Sc4Fe3Pd (Cmmm)

This crystal was built from Sc4Ru3Pd (P4/mmm) by rearranging the Ru and Pd atoms into a pattern of space group Cmmm, then replacing Ru by Fe.

The geometry is from r2SCAN (VASP, 500 eV cutoff) under symmetry constraints. Values from PBEsol (Quantum ESPRESSO) and the machine-learned potential PET-OMat-S follow a separate relaxation.

Computing times, on virtual CPUs of a shared Intel Xeon server
Method | k-points | One run
r2SCAN (VASP) | 6×6×11 | not given
PBEsol (Quantum ESPRESSO) | 6×6×11 | 3.3 min on 16 CPUs
PET-OMat-S | n/a | under 1 s on 1 CPU
One run is the wall time to compute the 8-atom cell from scratch, at fixed geometry with those k-points, plus any analysis of its bands, orbitals and charges, which differs between methods.

r2SCAN tends to overstate a metal's moments. The density of states is a broadened average over interpolated bands, and can be 20% or more from the value at the Fermi level itself. The spins were started parallel, and another order may lie lower.

The crystal is orthorhombic (Cmmm). Its primitive cell in POSCAR format:
Sc4Fe3Pd
1.0
-2.3964 2.3964 6.2159
-2.3964 2.3964 -6.2159
-2.3124 -2.3124 0
Sc Fe Pd
4 3 1
Direct
0.3741 0.1366 0.5
0.8634 0.6259 0.5
0.6303 0.8804 0.5
0.1196 0.3697 0.5
0.0159 0.9841 0
0.4778 0.5222 0
0.2469 0.7531 0
0.7469 0.2531 0

At 0 K, PET-OMat-S finds no imaginary vibration in a supercell of 32 atoms.

Formation energy (eV/atom): r2SCAN gives −0.199, PBEsol gives −0.277, PET-OMat-S gives −0.265
Spin moment per atom (μB): r2SCAN gives 0.58, PBEsol gives 0.18
Volume per atom (Å³): r2SCAN gives 17.22, PBEsol gives 15.26, PET-OMat-S gives 15.91
Bulk modulus (GPa): PET-OMat-S gives 96
Density of states at E_F (states/eV per atom): r2SCAN gives 0.87, PBEsol gives 1.01

It has no band gap in r2SCAN.